Computed properties of Ta3NbN4 (C2/m)

Ta3NbN4 was built from NbN (P63/mmc) by replacing 75% of the Nb by Hf in an ordered pattern, then replacing Hf by Ta, then rearranging the Ta and Nb atoms into a pattern of space group C2/m.

How was it computed?
Structure relaxed by r2SCAN in the program VASP. Relaxed separately: the machine-learned potential PET-OMat-S.

Computing times, on virtual CPUs of a shared server
Method | k-points | One run
r2SCAN (VASP) | 6×6×6 | 3.5 min on 8 CPUs
SCAN (VASP) | 6×6×6 | 4.3 min on 8 CPUs
PET-OMat-S | n/a | under 1 s on 1 CPU
One run is the wall time to compute the 16-atom cell from scratch, at fixed geometry with those k-points, plus any analysis of its bands, orbitals and charges, which differs between methods.

The density of states is a broadened average over interpolated bands, and can be 20% or more from the value at the Fermi level itself. The k-mesh alone can make changes of about 3% in the density of states, so its trend here is hardly resolved.

What does the calculation predict?
Method | Formation energy (eV/atom) | Volume per atom (Å³) | Bulk modulus (GPa) | Density of states within 0.4 eV of E_F (states/eV per atom)
r2SCAN | −1.283 | 10.65 | n/a | 0.15
PET-OMat-S | −1.099 | 10.79 | 344 | n/a

It has no band gap in r2SCAN, and the states at the Fermi level are mainly Ta d and Nb d.

What is known of its stability?
At 0 K, PET-OMat-S finds no imaginary vibration at the zone centre.

Where are the atoms?
data_Ta3NbN4
_symmetry_space_group_name_H-M 'C2/m'
_symmetry_Int_Tables_number 12
_cell_length_a 10.244
_cell_length_b 5.914
_cell_length_c 7.607
_cell_angle_alpha 90
_cell_angle_beta 132.32
_cell_angle_gamma 90
loop_
_atom_site_label
_atom_site_fract_x
_atom_site_fract_y
_atom_site_fract_z
N1 0.2494 0 0.0018
N2 0 0.2454 0
N3 0.25 0.25 0.5
N4 0 0 0.5
N5 0 0.5 0.5
Ta1 0.4586 0.251 0.25
Ta2 0.2083 0 0.2515
Nb1 0.7075 0 0.2485